Computed properties of AgPd2AuSn2 (P3m1)

The starting structure is that of Pd3AuSn2 (P-3m1), with 1/3 of the Pd replaced by Ag in one ordered arrangement.

PBEsol: plane-wave DFT (VASP), gave the structure
MACE-MPA-0: machine-learned potential, relaxed for itself

Computing times, on virtual CPUs of a shared server
Method | k-points | One run
PBEsol (VASP) | 10×10×7 | 3 min on 1 CPU
MS2 (VASP) | 10×10×7 | 4.3 min on 2 CPUs
MACE-MPA-0 | n/a | under 1 s on 1 CPU
One run is the wall time to compute the 6-atom cell from scratch, at fixed geometry with those k-points, plus any analysis of its bands, orbitals and charges, which differs between methods.

A machine-learned potential finds that this structure, once disturbed, distorts and gains at least 26 meV per atom. The density of states is a broadened average over interpolated bands, and can be 20% or more from the value at the Fermi level itself.

data_AgPd2AuSn2
_symmetry_space_group_name_H-M 'P3m1'
_symmetry_Int_Tables_number 156
_cell_length_a 4.594
_cell_length_b 4.594
_cell_length_c 5.771
_cell_angle_alpha 90
_cell_angle_beta 90
_cell_angle_gamma 120
loop_
_atom_site_label
_atom_site_fract_x
_atom_site_fract_y
_atom_site_fract_z
Pd1 0.6667 0.3333 0.6944
Pd2 0.3333 0.6667 0.996
Ag1 0 0 0.321
Sn1 0.6667 0.3333 0.1851
Sn2 0 0 0.8067
Au1 0.3333 0.6667 0.4968

Method | Formation energy (eV/atom) | Volume per atom (Å³) | Density of states at E_F (states/eV per atom)
PBEsol | −0.270 | 17.58 | 0.33
MACE-MPA-0 | −0.252 | 18.56 | n/a

It has no band gap in PBEsol.

At 0 K, MACE-MPA-0 finds almost no stiffness against one strain.